Crystal record: CuNiMnIn (P4/nmm)

This crystal was modelled from Ni2MnIn (Fm-3m) by making a 1 + 1 superlattice of Ni and Cu (001) planes.

Method
We optimised the atoms and lattice with plane-wave PBEsol in VASP, keeping the symmetry. We then ran LAK (VASP) on the result. For comparison we relaxed it with the machine-learned potential PET-OMat-S.

Computing times, on virtual CPUs of a shared server
Method | k-points | One run
PBEsol (VASP) | 9×9×7 | 2.7 min on 12 CPUs
LAK (VASP) | 9×9×7 | 21 min on 16 CPUs
PET-OMat-S | n/a | under 1 s on 1 CPU
One run is the wall time to compute the 8-atom cell from scratch, at fixed geometry with those k-points, plus any analysis of its bands, orbitals and charges, which differs between methods.

The density of states is a broadened average over interpolated bands, and can be 20% or more from the value at the Fermi level itself. The formation energy's elemental references include antiferromagnetic fcc Mn. The spins were started parallel, and another order may lie lower.

Structure
The crystal is tetragonal (P4/nmm). Its primitive cell in JSON:
{"lattice_angstrom": [[4.1749, 0.0, 0.0], [0.0, 4.1749, 0.0], [0.0, 0.0, 6.28]], "species": ["Mn", "Mn", "Cu", "Cu", "Ni", "Ni", "In", "In"], "fractional": [[0.5, 0.5, 0.9873], [0.0, 0.0, 0.5127], [0.0, 0.5, 0.25], [0.5, 0.0, 0.25], [0.5, 0.0, 0.75], [0.0, 0.5, 0.75], [0.0, 0.0, 0.9956], [0.5, 0.5, 0.5044]]}

Properties
Property | PBEsol | PET-OMat-S | LAK
Formation energy (eV/atom) | 0.005 | −0.023 | n/a
Spin moment per atom (μB) | 0.96 | n/a | 1.13
Volume per atom (Å³) | 13.68 | 14.27 | n/a
Bulk modulus (GPa) | n/a | 118 | n/a
Density of states within 0.4 eV of E_F (states/eV per atom) | 0.56 | n/a | 0.40

It has no band gap in PBEsol, and the states at the Fermi level are mainly Ni d and Mn d.

Stability
At 0 K, PET-OMat-S finds a vibration that is very soft or unstable.